Crystal record: Tb3Cr4Ni9C2 (P6/mmm)

The starting structure is that of Er3Ni13B2 (Cmmm), with Er replaced by Tb, the Ni on one of its sites replaced by Cr, and B replaced by C.

Method
VASP relaxed the atoms and the lattice in PBE, with PBE PAW potentials (C, Cr_pv, Ni_pv, Tb_3), a 520 eV cutoff, Gaussian smearing of 0.1 eV and 6×6×3 k-points along the computed cell's own vectors. The spins are collinear and spin–orbit coupling is left out, so no moment has an orbital part. An atom's moment is the part within a sphere round it, so the atoms' moments needn't add up to the cell's. In a test, such moments on V to Ni lay typically 0.2 to 0.4 μB from measured ordered moments. In a test, a search of spin orders like the one below ended with antiparallel spins for three in four known antiferromagnets, and with parallel ones for seven in eight ferromagnets.

Computing times, on virtual CPUs of a shared Intel Xeon server
Method | k-points | Work | Runs | Total CPU time
PBE (VASP) | 6×6×3 | 1 cell of 18 atoms, relaxed | 12 | 4.8 h
A total includes any relaxation, mostly from another method's geometry, and further runs for band edges, spin states, other properties or references, whose cells and meshes can differ.

The 4f electrons of Tb are frozen in the core, as in Tb³⁺, so no computed moment includes theirs. By Hund's rules the free ion has 9 μB, from spin and orbit together, and a crystal's field can lower that. The PBE formation energy is against the pure elements, each relaxed by the same method, and has no fitted corrections. In a test on known compounds, such values lay typically 0.05 eV per atom from measured enthalpies, and over 0.18 in one case of ten. It doesn't show whether the crystal is stable against other compounds.

Structure
The crystal is hexagonal (P6/mmm). Its 18-atom cell in extended XYZ format, in Å:
18
Lattice="2.5405 -4.4002 0 2.5405 4.4002 0 0 0 10.9236" pbc="T T T"
C 2.54 2.933 0
C 2.54 -2.933 0
Cr 2.54 2.933 7.516
Cr 2.54 -2.933 7.516
Cr 2.54 -2.933 3.407
Cr 2.54 2.933 3.407
Ni 0 0 5.462
Ni 1.27 2.2 5.462
Ni 1.27 -2.2 5.462
Ni 0 0 9.632
Ni 1.27 2.2 9.632
Ni 1.27 -2.2 9.632
Ni 0 0 1.292
Ni 1.27 2.2 1.292
Ni 1.27 -2.2 1.292
Tb 2.54 0 0
Tb 2.54 0 7.27
Tb 2.54 0 3.654

Spin moments in μB, without the 4f electrons of Tb, in the same order of atoms:
PBE: 0.00 0.00 2.95 −2.95 2.95 −2.95 0.00 0.00 0.00 0.00 0.00 0.00 0.00 0.00 0.00 0.00 0.00 0.00

Results
Property | Method and value
Net spin moment of the 18-atom cell, without the 4f electrons of Tb | PBE gives 0.00 μB
Formation energy | PBE gives −0.109 eV/atom
Volume | PBE gives 13.57 Å³ per atom

In PBE the state given has antiparallel spins that cancel, and no gap or one of under 0.1 eV. Its spins started with sizes of 3 μB on Cr. The crystal was first relaxed from a start with parallel spins, and two other patterns of signs were then tried at that geometry. The lower lay 305 meV per atom of Cr below the first state, so it was relaxed in its turn and is the one given. The first had parallel spins, with a net moment of 12.27 μB for this cell. An order that wasn't tried may lie lower. The relaxation kept the symmetry of the atoms and their starting spins. Any distortions of under 0.02 Å were then averaged out. The crystal started in the space group Cmmm and ended in P6/mmm. That change may belong to this one state at 0 K, and need not be seen in a sample.